Hexagonal W2MoN3 from first principles

The starting structure is that of WN (P-6m2), with 1/3 of the W replaced by Mo in one ordered arrangement.

PBEsol: plane-wave DFT, gave the structure
PET-OMat-S: machine-learned potential, relaxed for itself

Computing times, on virtual CPUs of a shared Intel Xeon (Granite Rapids) server
Method | k-points | One run
PBEsol | 10×10×14 | 51 s on 1 CPU
r2SCAN | 10×10×14 | 33 s on 1 CPU
PET-OMat-S | n/a | under 1 s on 1 CPU
One run is the wall time to compute the 6-atom cell from scratch, at fixed geometry with those k-points, plus any analysis of its bands, orbitals and charges, which differs between methods.

PBEsol: This metal's phonons change too much with the k-mesh or smearing to give. The plasma energy is the unscreened one, from the bands' slopes on the Fermi surface, which was sampled on a fine grid of its own, and not on the k-mesh. It is not the plasmon's energy, which is shifted by transitions between bands. Among metals that have been measured, Drude fits to optical data mostly come within 10% of such values for simple and noble metals. They are up to about 40% lower for transition metals and their compounds, and lower still for strongly correlated ones. The mean over directions is a root mean square. Spin-orbit coupling can matter with W: in tests on metals with 5d elements, it lowered the plasma energy by 5% typically and 17% at most. The product ρλ of resistivity and mean free path follows from the Fermi surface alone, which was sampled on a fine grid of its own, and not on the k-mesh. It assumes one mean free path λ for all electrons, and gives neither ρ nor λ by itself. The smaller it is, the less resistivity a thin film's or wire's surfaces add. As a guide to real films it is rough: among metals that have been measured, fits to resistivity against thickness match it for some, and are larger for most, at times tenfold. The mean over directions is a harmonic one. Spin-orbit coupling can matter with W: in tests on W and Pt, it raised ρλ by 10 to 25%.

Hexagonal, P-62m (No. 189), with a = 4.928 Å, c = 2.856 Å
N 3f (0, 0.6607, 0)
Mo 1b (0, 0, 1/2)
W 2d (1/3, 2/3, 1/2)

At 0 K, PBEsol finds it unstable, with imaginary vibration at the zone centre (down to 70i cm⁻¹).

Formation energy (eV/atom): PBEsol gives −0.369, PET-OMat-S gives −0.280
Volume per atom (Å³): PBEsol gives 10.01, PET-OMat-S gives 10.29
Drude plasma energy (mean over directions), in eV: PBEsol gives 6.85
Resistivity times mean free path, ρλ (mean over directions), in 10⁻¹⁶ Ω m²: PBEsol gives 6.58

It has no band gap in PBEsol, and the states at the Fermi level are mainly W d and Mo d.